Computed properties of Ti5Ga2 (C2/m)

Ti5Ga2 was derived from Ti5In2 (C2/m) by replacing In by Ga.

VASP relaxed the cell in r2SCAN, with PBE PAW potentials (Ti_sv, Ga_d), a 450 eV cutoff, Gaussian smearing of 0.1 eV. A copy was also relaxed with PBEsol (Quantum ESPRESSO) and the machine-learned potential PET-OMat-S.

Computing times, on virtual CPUs of a shared AMD EPYC server
Method | k-points | One run
r2SCAN (VASP) | 10×10×6 | not given
PBEsol (Quantum ESPRESSO) | 10×10×6 | 4.7 min on 16 CPUs
PET-OMat-S | n/a | under 1 s on 1 CPU
One run is the wall time to compute the 7-atom cell from scratch, at fixed geometry with those k-points, plus any analysis of its bands, orbitals and charges, which differs between methods.

The density of states is a broadened average over interpolated bands, and can be 20% or more from the value at the Fermi level itself.

Monoclinic, C2/m (No. 12), with a = 9.479 Å, b = 3.714 Å, c = 6.482 Å, β = 95.4°
Ti 2a (0, 0, 0), 4i (0.143, 0, 0.428), 4i (0.722, 0, 0.143)
Ga 4i (0.428, 0, 0.280)

Method | Formation energy (eV/atom) | Volume per atom (Å³) | Bulk modulus (GPa) | Density of states at E_F (states/eV per atom)
r2SCAN | −0.350 | 16.23 | n/a | 0.81
PBEsol | −0.348 | 15.75 | n/a | 0.99
PET-OMat-S | −0.316 | 16.40 | 112 | n/a

It has no band gap in r2SCAN, and the states at the Fermi level are mainly Ti d.

At 0 K, PET-OMat-S finds no imaginary vibration in a supercell of 56 atoms.